Trigonal PbGeSi from first principles

PbGeSi was derived from SnGeSi (P-3m1; itself made from Ge by substitution) by replacing Sn by Pb.

How was it computed?
The geometry is from r2SCAN (our DFT code, 500 eV cutoff) under symmetry constraints. Values from the hybrid HSE06 (our DFT code), PBEsol (our DFT code) and the machine-learned potential SevenNet-l3i5 follow a separate relaxation.

Computing times, on virtual CPUs of a shared Intel Xeon server
Method | k-points | One run
r2SCAN (our DFT code) | 10×10×4 | 2.8 min on 1 CPU
r2SCAN (GPAW) | 10×10×4 | not given
PBEsol (our DFT code) | 10×10×4 | 2.2 min on 1 CPU
rMS-RPBEl (VASP) | 10×10×4 | not given
MS2 (VASP) | 10×10×4 | not given
HISS (our DFT code) | 8×8×3 | 2.8 min on 16 CPUs
HSE06 (our DFT code) | 8×8×3 | 2.2 min on 8 CPUs
SevenNet-l3i5 | n/a | under 1 s on 1 CPU
One run is the wall time to compute the 6-atom cell from scratch, at fixed geometry with those k-points, plus any analysis of its bands, orbitals and charges, which differs between methods.

The cell's proportions changed by 33% as it relaxed. A machine-learned potential finds that this structure, once disturbed, distorts and gains at least 14 meV per atom. HSE06 tends to make a metal's bands too wide and its moments too large, so a GGA is often nearer to measurement. The density of states is a broadened average over interpolated bands, and can be 20% or more from the value at the Fermi level itself.

Where are the atoms?
Trigonal, P-3m1 (No. 164), with a = 3.784 Å, c = 12.876 Å
Si 2c (0, 0, 0.0915)
Ge 2d (2/3, 1/3, 0.1602)
Pb 2d (2/3, 1/3, 0.3786)

What does the calculation predict?
Method | Formation energy (eV/atom) | Volume per atom (Å³) | Bulk modulus (GPa) | Density of states at E_F (states/eV per atom)
r2SCAN | 0.163 | 26.61 | n/a | 0.41
HSE06 | 0.204 | 26.48 | n/a | 0.36
PBEsol | 0.176 | 25.96 | n/a | 0.45
SevenNet-l3i5 | 0.101 | 26.86 | 49 | n/a

It has no band gap in r2SCAN, and the states at the Fermi level are mainly Pb p and Ge p. It has none in HISS or HSE06 either.

What is known of its stability?
At 0 K, SevenNet-l3i5 finds it unstable, with imaginary vibration in a supercell of 24 atoms (down to 37i cm⁻¹). In r2SCAN it is unstable against its elements.